Relaxed structures: La3Pt4Zn4

One point defect at a time was put into La3Pt4Zn4: La vacancy (12-fold site); La-on-Pt antisite (next to 2 Zn); La interstitial. The perfect cell has 33 atoms. Its lattice was held, and the atoms relaxed.

La3Pt4Zn4 (C2/m), relaxed in r2SCAN:
{"group": "C2/m", "cell": {"a": 8.577, "b": 14.442, "c": 4.138, "beta": 118.85}, "sites": [["La", "2a", 0, 0, 0], ["La", "4h", 0, 0.3729, 0.5], ["Pt", "4g", 0, 0.2181, 0], ["Pt", "4i", 0.2033, 0.5, 0.2027], ["Zn", "8j", 0.1922, 0.1741, 0.6923]]}

La3Pt4Zn4 (C2/m), relaxed in PBEsol:
{"group": "C2/m", "cell": {"a": 8.472, "b": 14.275, "c": 4.122, "beta": 119.12}, "sites": [["La", "2a", 0, 0, 0], ["La", "4h", 0, 0.3731, 0.5], ["Pt", "4g", 0, 0.218, 0], ["Pt", "4i", 0.2006, 0.5, 0.2001], ["Zn", "8j", 0.1933, 0.1743, 0.6933]]}

A neutral La vacancy (12-fold site) in La3Pt4Zn4 (C2/m), 33-atom cell, relaxed in r2SCAN:
32
Lattice="-2.069 -3.7564 7.221 2.069 3.7564 7.221 -8.2762 7.5128 0" pbc="T T T"
La -4.114 3.746 1.869
Zn -6.194 6.068 2.481
Zn -2.021 1.462 2.672
Pt -8.29 7.446 3.142
Pt -6.207 3.756 4.082
Pt -1.967 3.926 4.058
Zn -0.218 2.15 4.697
Zn -3.865 2.226 4.717
Zn -4.129 5.197 4.729
Zn -8.55 5.287 4.717
La -6.27 7.483 5.35
Pt -4.172 1.552 7.217
La 2.048 3.745 7.244
La -6.207 3.756 7.191
La -2.048 3.768 7.244
Pt -8.242 5.961 7.217
Pt -4.132 6.028 7.215
Pt -4.144 8.997 7.215
Pt -4.195 -1.56 7.264
Pt 0.057 1.56 7.264
La -2.069 0 8.812
La -6.231 7.523 9.09
Zn -4.106 2.367 9.688
Zn -8.308 5.146 9.688
Zn -4.151 5.201 9.702
Zn -0.048 2.295 9.893
Pt -6.207 3.756 10.364
Pt -2.055 3.823 10.363
Pt -0.102 -0.17 11.279
Zn -1.851 1.607 11.918
Zn -6.216 6.072 11.95
La -4.075 3.786 12.571

A neutral La vacancy (12-fold site) in La3Pt4Zn4 (C2/m), 33-atom cell, relaxed in PBEsol:
32
Lattice="-2.0612 -3.7009 7.1373 2.0612 3.7009 7.1373 -8.2447 7.4017 0" pbc="T T T"
La -4.097 3.694 1.839
Zn -6.17 5.962 2.459
Zn -2.016 1.45 2.644
Pt -8.255 7.334 3.1
Pt -6.183 3.701 4.043
Pt -1.95 3.88 4.017
Zn -0.221 2.105 4.655
Zn -3.878 2.216 4.658
Zn -4.114 5.126 4.666
Zn -8.489 5.186 4.658
La -6.236 7.375 5.285
Pt -4.155 1.482 7.125
La -6.183 3.701 7.109
Pt -8.212 5.92 7.125
Pt -4.114 5.955 7.13
Pt -4.131 8.848 7.13
Pt -4.179 -1.509 7.192
Pt 0.057 1.509 7.192
La -2.042 3.703 7.156
La 2.042 3.698 7.156
La -2.061 0 8.743
La -6.209 7.409 8.976
Zn -4.092 2.336 9.56
Zn -8.275 5.065 9.56
Zn -4.136 5.141 9.596
Zn -0.045 2.251 9.781
Pt -6.183 3.701 10.24
Pt -2.051 3.769 10.238
Pt -0.111 -0.179 11.154
Zn -1.84 1.596 11.792
Zn -6.192 5.977 11.803
La -4.07 3.727 12.422

A neutral La-on-Pt antisite (next to 2 Zn) in La3Pt4Zn4 (C2/m), 33-atom cell, relaxed in r2SCAN:
33
Lattice="-2.069 -3.7564 7.221 2.069 3.7564 7.221 -8.2762 7.5128 0" pbc="T T T"
La -4.331 3.838 1.844
Zn -2.117 1.517 2.469
Zn -6.34 6.061 2.558
Pt -0.004 0.143 3.082
Zn -4.19 1.941 4.195
Pt -6.196 3.541 4.157
Pt -2.143 3.474 4.291
Zn -8.164 5.203 4.619
Zn 0.102 2.348 4.795
Zn -4.167 4.988 4.822
La -1.928 -0.066 5.244
La -6.183 7.484 5.402
Pt -4.1 -0.955 7.221
Pt -0.091 1.518 7.221
La -3.856 2.109 7.221
La -10.297 3.772 7.221
La -6.549 3.933 7.221
La -1.6 4.154 7.221
Pt -4.156 5.868 7.221
Pt -8.32 6.05 7.221
Pt -4.198 9.055 7.221
La -6.183 7.484 9.04
La -1.928 -0.066 9.198
Zn 0.102 2.348 9.647
Zn -4.167 4.988 9.62
Zn -8.164 5.203 9.823
Zn -4.19 1.941 10.247
Pt -2.143 3.474 10.151
Pt -6.196 3.541 10.285
Pt -0.004 0.143 11.36
Zn -6.34 6.061 11.884
Zn -2.117 1.517 11.973
La -4.331 3.838 12.598

A neutral La-on-Pt antisite (next to 2 Zn) in La3Pt4Zn4 (C2/m), 33-atom cell, relaxed in PBEsol:
33
Lattice="-2.0612 -3.7009 7.1373 2.0612 3.7009 7.1373 -8.2447 7.4017 0" pbc="T T T"
La -4.301 3.774 1.817
Zn -2.109 1.491 2.427
Zn -6.312 5.945 2.542
Pt 0.004 0.144 3.052
Zn -4.184 1.901 4.149
Pt -6.178 3.495 4.104
Pt -2.131 3.4 4.267
Zn -8.139 5.144 4.564
Zn 0.122 2.303 4.729
Zn -4.15 4.923 4.754
La -1.934 -0.044 5.187
La -6.156 7.363 5.347
Pt -4.08 -0.926 7.137
Pt -0.081 1.478 7.137
La -3.854 2.138 7.137
La -10.264 3.721 7.137
La -6.537 3.87 7.137
La -1.592 4.089 7.137
Pt -4.136 5.806 7.137
Pt -8.309 5.976 7.137
Pt -4.186 8.897 7.137
La -6.156 7.363 8.928
La -1.934 -0.044 9.088
Zn 0.122 2.303 9.545
Zn -4.15 4.923 9.52
Zn -8.139 5.144 9.71
Pt -2.131 3.4 10.008
Zn -4.184 1.901 10.126
Pt -6.178 3.495 10.17
Pt 0.004 0.144 11.222
Zn -6.312 5.945 11.732
Zn -2.109 1.491 11.848
La -4.301 3.774 12.458

A neutral La interstitial in La3Pt4Zn4 (C2/m), 33-atom cell, relaxed in r2SCAN:
34
Lattice="-2.069 -3.7564 7.221 2.069 3.7564 7.221 -8.2762 7.5128 0" pbc="T T T"
La -4.048 3.754 1.78
Zn -5.995 6.051 2.44
Zn -2.034 1.607 2.56
Pt -8.06 7.412 3.016
Pt -6.121 3.836 4.042
Pt -1.974 3.804 4.074
Zn 0.009 2.074 4.173
Zn -8.241 5.254 4.644
Zn -4.037 5.279 4.591
Zn -4.074 2.424 4.695
La -6.064 7.556 5.252
La -2.111 0.062 5.411
Zn 0.08 3.759 5.84
Pt 0.09 1.469 6.818
Pt -4.185 6.131 7.142
Pt -3.979 9.103 7.122
Pt -4.115 -1.583 7.152
Pt -4.142 1.539 7.181
La -6.136 3.827 7.167
La -9.794 3.903 7.227
La -2.466 3.939 7.242
Pt -8.085 6.156 7.153
La -2.117 -0.091 8.834
La -6.028 7.623 8.948
La 0.003 2.39 9.414
Zn -4.066 2.312 9.729
Zn -8.083 5.377 9.679
Zn -4.206 5.378 9.705
Pt -6.109 3.813 10.287
Pt -2.14 4.036 10.308
Pt -0.045 0.017 11.266
Zn -2.131 1.781 11.543
Zn -6.159 6.172 11.791
La -4.133 3.859 12.583

A neutral La interstitial in La3Pt4Zn4 (C2/m), 33-atom cell, relaxed in PBEsol:
34
Lattice="-2.0612 -3.7009 7.1373 2.0612 3.7009 7.1373 -8.2447 7.4017 0" pbc="T T T"
La -4.031 3.688 1.774
Zn -5.971 5.952 2.403
Zn -1.997 1.582 2.518
Pt -8.039 7.292 2.953
Pt -1.953 3.746 4.041
Pt -6.108 3.79 4.006
Zn 0.026 2.043 4.13
Zn -4.016 5.199 4.55
Zn -8.224 5.183 4.59
Zn -4.064 2.399 4.663
La -6.041 7.429 5.178
La -2.097 0.07 5.334
Zn 0.062 3.713 5.809
Pt 0.108 1.419 6.73
Pt -3.961 8.949 7.033
Pt -4.107 -1.519 7.068
Pt -4.135 1.481 7.102
La -9.761 3.839 7.127
La -6.114 3.765 7.089
Pt -8.043 6.066 7.068
Pt -4.177 6.057 7.065
La -2.468 3.875 7.169
La -2.091 -0.082 8.724
La -6.023 7.531 8.846
La -0.011 2.347 9.293
Zn -4.037 2.273 9.613
Zn -8.057 5.289 9.562
Zn -4.202 5.317 9.595
Pt -6.081 3.744 10.164
Pt -2.125 4.006 10.18
Pt -0.052 0.025 11.152
Zn -2.107 1.768 11.408
Zn -6.142 6.068 11.648
La -4.116 3.798 12.434
